Relaxed structures: Cu2CdSiS2Se2

In Cu2CdSiS2Se2, one Se atom in 8 was replaced by Cl, Sb or I. All runs used one cell of 32 atoms, in which the atoms and the lattice relaxed.

Cu2CdSiS2Se2 (Fmm2), relaxed in HISS:
{"group": "Fmm2", "cell": {"a": 7.861, "b": 7.936, "c": 10.668}, "sites": [["Cd", "4a", 0, 0, 0.7689], ["Cu", "8b", 0.25, 0.25, 0.0008], ["S", "8d", 0.2166, 0, 0.3901], ["Se", "8c", 0, 0.2228, 0.136], ["Si", "4a", 0, 0, 0.2689]]}

Cl substituting for Se in Cu2CdSiS2Se2 (Fmm2), 1 in 8, relaxed in r2SCAN:
32
Lattice="0 7.9241 -0.0043 8.1195 3.9591 5.2348 8.1195 -3.9591 -5.2348" pbc="T T T"
Se 8.108 -2.205 -3.895
Se 8.156 2.098 -3.841
Si 8.119 3.932 -2.463
Si 12.179 -0.006 -2.431
Cd 12.179 3.936 -2.383
Cd 8.131 -0.082 -2.282
Si 4.06 -0.035 -2.326
Cd 4.06 4.309 -2.106
S 6.396 3.893 -1.153
S 9.867 3.984 -1.181
S 2.313 -0.028 -1.099
S 5.807 -0.028 -1.099
S 10.47 0.068 -1.103
S 13.888 0.068 -1.103
Cu 9.703 6.067 -0.342
Cu 14.655 6.067 -0.342
Cu 2.026 1.951 0.041
Cu 6.094 1.951 0.041
Cu 10.138 2.049 0.024
Cu 14.221 2.049 0.024
Cu 2.034 5.873 -0.012
Cu 6.086 5.873 -0.012
Se 8.131 1.754 1.34
Se 12.179 2.28 1.325
Se 4.06 5.719 1.343
Se 4.06 2.168 1.369
Se 8.084 6.057 1.394
Cl 12.179 5.691 1.715
Si 8.12 7.891 2.772
Cd 8.108 3.877 2.953
S 6.372 7.943 4.054
S 9.843 7.852 4.082

Cl substituting for Se in Cu2CdSiS2Se2 (Fmm2), 1 in 8, relaxed in PBEsol:
32
Lattice="0 7.8487 -0.0027 8.0344 3.9225 5.2242 8.0344 -3.9225 -5.2242" pbc="T T T"
Se 8.021 -2.172 -3.905
Se 8.074 2.052 -3.837
Si 8.032 3.893 -2.46
Si 12.052 -0.002 -2.429
Cd 12.052 3.895 -2.391
Cd 8.049 -0.098 -2.269
Si 4.017 -0.035 -2.313
Cd 4.017 4.287 -2.106
S 9.783 3.953 -1.168
S 2.265 -0.033 -1.074
S 5.769 -0.033 -1.074
S 10.348 0.081 -1.083
S 13.755 0.081 -1.083
S 6.31 3.849 -1.131
Cu 9.578 6.016 -0.351
Cu 14.525 6.016 -0.351
Cu 2.005 1.926 0.041
Cu 6.03 1.926 0.041
Cu 10.032 2.043 0.021
Cu 14.071 2.043 0.021
Cu 2.007 5.812 -0.014
Cu 6.027 5.812 -0.014
Se 8.048 1.75 1.32
Se 4.017 2.136 1.348
Se 12.052 2.248 1.307
Se 4.017 5.677 1.318
Se 7.994 5.974 1.387
Cl 12.052 5.656 1.719
Si 8.037 7.815 2.764
Cd 8.02 3.824 2.955
S 9.759 7.771 4.094
S 6.286 7.876 4.056

Cl substituting for Se in Cu2CdSiS2Se2 (Fmm2), 1 in 8, relaxed in HSE06:
32
Lattice="0 7.9728 -0.0182 8.1386 3.9742 5.2857 8.1386 -3.9742 -5.2857" pbc="T T T"
Se 8.127 -2.218 -3.9
Se 8.142 2.136 -3.881
Si 12.208 0.004 -2.471
Si 8.137 3.962 -2.5
Cd 12.208 3.974 -2.442
Cd 8.138 -0.05 -2.346
Si 4.069 -0.044 -2.338
Cd 4.069 4.353 -2.094
S 10.49 0.071 -1.166
S 13.926 0.071 -1.166
S 6.425 3.928 -1.186
S 9.886 3.993 -1.229
S 2.319 -0.032 -1.126
S 5.82 -0.032 -1.126
Cu 9.77 6.091 -0.362
Cu 14.646 6.091 -0.362
Cu 2.027 1.969 0.045
Cu 6.112 1.969 0.045
Cu 10.161 2.05 0.033
Cu 14.255 2.05 0.033
Cu 2.02 5.918 0.008
Cu 6.118 5.918 0.008
Se 8.151 1.756 1.385
Se 4.069 2.189 1.395
Se 12.208 2.275 1.382
Se 4.069 5.747 1.361
Se 8.135 6.11 1.404
Cl 12.208 5.685 1.763
Si 8.14 7.936 2.786
Cd 8.139 3.924 2.94
S 9.853 7.902 4.099
S 6.392 7.967 4.056

Sb substituting for Se in Cu2CdSiS2Se2 (Fmm2), 1 in 8, spin-polarized, relaxed in r2SCAN:
32
Lattice="0 8.001 -0.0151 7.8728 3.9903 5.3302 7.8728 -3.9903 -5.3302" pbc="T T T"
Se 7.848 -2.24 -3.901
Se 7.82 2.193 -3.906
Cd 7.808 -0.03 -2.469
Si 11.809 0.027 -2.498
Si 7.83 3.988 -2.458
Cd 11.809 4.032 -2.464
Si 3.936 -0.011 -2.428
Cd 3.936 3.998 -2.378
S 10.077 0.078 -1.202
S 13.541 0.078 -1.202
S 9.571 3.983 -1.179
S 2.22 -0.034 -1.078
S 5.653 -0.034 -1.078
S 1.682 3.991 -1.066
S 6.191 3.991 -1.066
Cu 9.737 6.06 -0.184
Cu 13.881 6.06 -0.184
Cu 1.953 1.971 0.008
Cu 5.92 1.971 0.008
Cu 9.884 2.031 0.021
Cu 13.735 2.031 0.021
Cu 1.939 5.99 0.03
Cu 5.934 5.99 0.03
Sb 11.809 5.88 1.27
Se 7.898 1.751 1.429
Se 3.936 2.218 1.417
Se 3.936 5.808 1.406
Se 7.925 6.183 1.424
Se 11.809 2.167 1.495
Cd 7.937 3.96 2.861
Si 7.916 7.978 2.872
S 6.175 7.974 4.151

Sb substituting for Se in Cu2CdSiS2Se2 (Fmm2), 1 in 8, spin-polarized, relaxed in PBEsol:
32
Lattice="0 7.9237 -0.0148 7.7863 3.9519 5.3123 7.7863 -3.9519 -5.3123" pbc="T T T"
Se 7.762 -2.206 -3.909
Se 7.727 2.151 -3.906
Cd 7.719 -0.04 -2.452
Si 11.68 0.028 -2.491
Si 7.742 3.947 -2.454
Si 3.893 -0.005 -2.427
Cd 3.893 3.95 -2.371
Cd 11.68 3.993 -2.444
S 9.949 0.09 -1.181
S 13.41 0.09 -1.181
S 9.477 3.954 -1.152
S 13.882 3.954 -1.152
S 2.183 -0.036 -1.054
S 5.603 -0.036 -1.054
S 1.685 3.949 -1.046
S 6.101 3.949 -1.046
Cu 9.623 6.01 -0.199
Cu 13.736 6.01 -0.199
Cu 1.933 1.95 0.008
Cu 5.853 1.95 0.008
Cu 9.776 2.021 0.02
Cu 13.583 2.021 0.02
Cu 1.911 5.926 0.035
Cu 5.876 5.926 0.035
Sb 11.68 5.831 1.241
Se 7.81 1.746 1.404
Se 3.893 2.18 1.398
Se 3.893 5.771 1.386
Se 7.846 6.103 1.407
Se 11.68 2.13 1.476
Cd 7.854 3.912 2.861
Si 7.831 7.899 2.858

Sb substituting for Se in Cu2CdSiS2Se2 (Fmm2), 1 in 8, spin-polarized, relaxed in HISS:
32
Lattice="0 8.0126 -0.0181 7.8244 3.9942 5.3832 7.8244 -3.9942 -5.3832" pbc="T T T"
Se 7.801 -2.25 -3.899
Se 7.731 2.209 -3.91
Cd 7.768 -0.024 -2.511
Si 11.737 0.031 -2.529
Si 7.78 3.994 -2.488
Cd 11.737 4.031 -2.533
Si 3.912 -0.023 -2.43
Cd 3.912 4.031 -2.411
S 10.022 0.072 -1.247
S 13.451 0.072 -1.247
S 9.516 3.979 -1.236
S 2.202 -0.035 -1.117
S 5.623 -0.035 -1.117
S 1.668 4.008 -1.111
S 6.157 4.008 -1.111
Cu 9.692 6.057 -0.217
Cu 13.781 6.057 -0.217
Cu 1.94 1.981 0.015
Cu 5.885 1.981 0.015
Cu 9.82 2.028 0.036
Cu 13.653 2.028 0.036
Cu 1.905 6.005 0.052
Cu 5.919 6.005 0.052
Sb 11.737 5.88 1.341
Se 3.912 5.799 1.442
Se 7.847 1.744 1.485
Se 3.912 2.233 1.465
Se 7.918 6.203 1.473
Se 11.737 2.186 1.55
Cd 7.88 3.971 2.872
Si 7.869 7.989 2.895
S 6.133 7.973 4.147

Sb substituting for Se in Cu2CdSiS2Se2 (Fmm2), 1 in 8, spin-polarized, relaxed in HSE06:
32
Lattice="0 8.0443 -0.0176 7.8637 4.0103 5.3938 7.8637 -4.0103 -5.3938" pbc="T T T"
Se 7.843 -2.259 -3.918
Se 7.778 2.214 -3.926
Cd 7.803 -0.028 -2.513
Si 11.796 0.031 -2.531
Si 7.819 4.01 -2.49
Cd 11.796 4.051 -2.529
Si 3.932 -0.018 -2.441
Cd 3.932 4.035 -2.424
S 10.072 0.075 -1.238
S 13.519 0.075 -1.238
S 9.563 3.996 -1.225
S 2.215 -0.034 -1.11
S 5.649 -0.034 -1.11
S 1.678 4.021 -1.104
S 6.186 4.021 -1.104
Cu 9.735 6.084 -0.212
Cu 13.857 6.084 -0.212
Cu 1.952 1.988 0.011
Cu 5.912 1.988 0.011
Cu 9.87 2.039 0.038
Cu 13.721 2.039 0.038
Cu 1.919 6.028 0.047
Cu 5.945 6.028 0.047
Sb 11.796 5.901 1.32
Se 3.932 5.826 1.439
Se 7.885 1.751 1.476
Se 3.932 2.241 1.459
Se 11.796 2.192 1.544
Se 7.949 6.224 1.468
Cd 7.924 3.982 2.881
Si 7.909 8.021 2.904
S 6.165 8.007 4.169

I substituting for Se in Cu2CdSiS2Se2 (Fmm2), 1 in 8, relaxed in r2SCAN:
32
Lattice="0 7.9661 -0.0463 8.0842 3.9516 5.2452 8.0842 -3.9516 -5.2452" pbc="T T T"
Se 8.067 -2.219 -3.871
Se 8.134 2.184 -3.926
Si 12.126 0.009 -2.462
Si 8.115 3.962 -2.465
Cd 8.087 -0.001 -2.434
Cd 12.126 4.027 -2.416
Si 4.042 -0.14 -2.337
Cd 4.042 4.639 -1.837
S 10.378 0.041 -1.175
S 13.875 0.041 -1.175
S 9.861 3.993 -1.184
S 2.274 -0.06 -1.12
S 5.81 -0.06 -1.12
S 6.443 3.868 -1.134
Cu 9.906 6.048 -0.203
Cu 14.346 6.048 -0.203
Cu 2.075 5.878 -0.071
Cu 6.009 5.878 -0.071
Cu 1.994 1.911 0.024
Cu 6.09 1.911 0.024
Cu 10.085 2.013 -0.021
Cu 14.168 2.013 -0.021
Se 4.042 2.178 1.334
Se 12.126 2.224 1.28
Se 8.034 6.136 1.319
Se 8.101 1.732 1.374
Se 4.042 5.763 1.364
I 12.126 5.954 1.482
Cd 8.082 3.951 2.811
Si 8.053 7.913 2.78
S 9.725 7.819 4.111
S 6.307 7.945 4.061

I substituting for Se in Cu2CdSiS2Se2 (Fmm2), 1 in 8, relaxed in PBEsol:
32
Lattice="0 7.8927 -0.0511 7.968 3.912 5.2302 7.968 -3.912 -5.2302" pbc="T T T"
Se 7.95 -2.172 -3.872
Se 8.019 2.159 -3.937
Si 11.952 0.006 -2.452
Si 7.993 3.933 -2.466
Cd 7.975 0.017 -2.426
Cd 11.952 3.991 -2.423
Si 3.984 -0.175 -2.323
Cd 3.984 4.667 -1.873
S 9.733 3.958 -1.164
S 14.171 3.958 -1.164
S 2.212 -0.057 -1.097
S 5.757 -0.057 -1.097
S 10.21 0.023 -1.147
S 13.694 0.023 -1.147
S 6.312 3.825 -1.126
Cu 9.821 5.972 -0.154
Cu 14.083 5.972 -0.154
Cu 2.043 5.824 -0.089
Cu 5.925 5.824 -0.089
Cu 1.965 1.893 0.02
Cu 6.003 1.893 0.02
Cu 9.925 1.988 -0.048
Cu 13.979 1.988 -0.048
Se 11.952 2.196 1.219
Se 3.984 2.14 1.315
Se 3.984 5.715 1.346
Se 7.917 6.071 1.294
Se 7.986 1.74 1.358
I 11.952 5.91 1.492
Cd 7.961 3.929 2.804
Si 7.944 7.845 2.764
S 9.624 7.737 4.104

I substituting for Se in Cu2CdSiS2Se2 (Fmm2), 1 in 8, relaxed in HSE06:
32
Lattice="0 8.0026 -0.0256 8.1656 3.9835 5.273 8.1656 -3.9835 -5.273" pbc="T T T"
Se 8.155 -2.238 -3.886
Se 8.175 2.181 -3.884
Si 12.248 0.005 -2.485
Si 8.182 3.984 -2.47
Cd 8.183 -0.035 -2.406
Cd 12.248 3.992 -2.432
Si 4.083 -0.135 -2.317
Cd 4.083 4.367 -1.977
S 10.512 0.06 -1.202
S 13.984 0.06 -1.202
S 9.94 4.002 -1.217
S 2.307 -0.03 -1.143
S 5.858 -0.03 -1.143
S 6.494 3.956 -1.141
Cu 9.963 6.082 -0.234
Cu 14.534 6.082 -0.234
Cu 2.034 1.973 0.041
Cu 6.132 1.973 0.041
Cu 10.201 2.034 0.023
Cu 14.296 2.034 0.023
Cu 2.033 5.968 0.012
Cu 6.133 5.968 0.012
Se 4.083 5.77 1.348
Se 8.177 1.745 1.387
Se 4.083 2.187 1.381
Se 12.248 2.204 1.394
I 12.248 5.89 1.429
Se 8.156 6.165 1.389
Si 8.149 7.967 2.803
Cd 8.148 3.948 2.867
S 9.837 7.94 4.132
S 6.391 7.985 4.056
